Relaxed structures: Sc5N4P

In Sc5N4P, one N atom in 16 (site 1 of 2) was replaced by C or S. All runs used one cell of 40 atoms, in which the atoms and the lattice relaxed.

C substituting for N (site 1 of 2) in Sc5N4P (R-3m), 1 in 16, relaxed in PBE:
{"group": "R3m", "cell": {"a": 6.487, "c": 42.018}, "sites": [["C", "3a", 0, 0, 0.5938], ["N", "3a", 0, 0, 0.1973], ["N", "3a", 0, 0, 0.4064], ["N", "3a", 0, 0, 0.8018], ["N", "9b", 0, 0.5, 0.5937], ["N", "9b", 0.0003, 0.5001, 0.4063], ["N", "9b", 0.1668, 0.3336, 0.1353], ["N", "9b", 0.1676, 0.3352, 0.5307], ["P", "3a", 0, 0, 0.0005], ["P", "9b", 0.0036, 0.5018, 0.0004], ["Sc", "3a", 0, 0, 0.106], ["Sc", "3a", 0, 0, 0.2876], ["Sc", "3a", 0, 0, 0.5], ["Sc", "3a", 0, 0, 0.7114], ["Sc", "3a", 0, 0, 0.8942], ["Sc", "9b", 0.0001, 0.5, 0.7119], ["Sc", "9b", 0.0001, 0.5001, 0.5001], ["Sc", "9b", 0.1668, 0.3337, 0.4393], ["Sc", "9b", 0.167, 0.3339, 0.6218], ["Sc", "9b", 0.1671, 0.3342, 0.2275]]}

S substituting for N (site 1 of 2) in Sc5N4P (R-3m), 1 in 16, relaxed in PBE:
{"group": "R3m", "cell": {"a": 6.564, "c": 41.785}, "sites": [["N", "3a", 0, 0, 0.1984], ["N", "3a", 0, 0, 0.5938], ["N", "3a", 0, 0, 0.8032], ["N", "9b", 0.0001, 0.5001, 0.1984], ["N", "9b", 0.0015, 0.5008, 0.8027], ["N", "9b", 0.1667, 0.3334, 0.7391], ["N", "9b", 0.1669, 0.3339, 0.9274], ["P", "3a", 0, 0, 0.9975], ["P", "9b", 0.1675, 0.3351, 0.3329], ["S", "3a", 0, 0, 0.4059], ["Sc", "3a", 0, 0, 0.1052], ["Sc", "3a", 0, 0, 0.2891], ["Sc", "3a", 0, 0, 0.5004], ["Sc", "3a", 0, 0, 0.7113], ["Sc", "3a", 0, 0, 0.8947], ["Sc", "9b", 0.001, 0.5005, 0.2889], ["Sc", "9b", 0.0222, 0.5111, 0.7074], ["Sc", "9b", 0.167, 0.334, 0.2282], ["Sc", "9b", 0.1686, 0.3372, 0.8343], ["Sc", "9b", 0.1746, 0.3491, 0.4408]]}
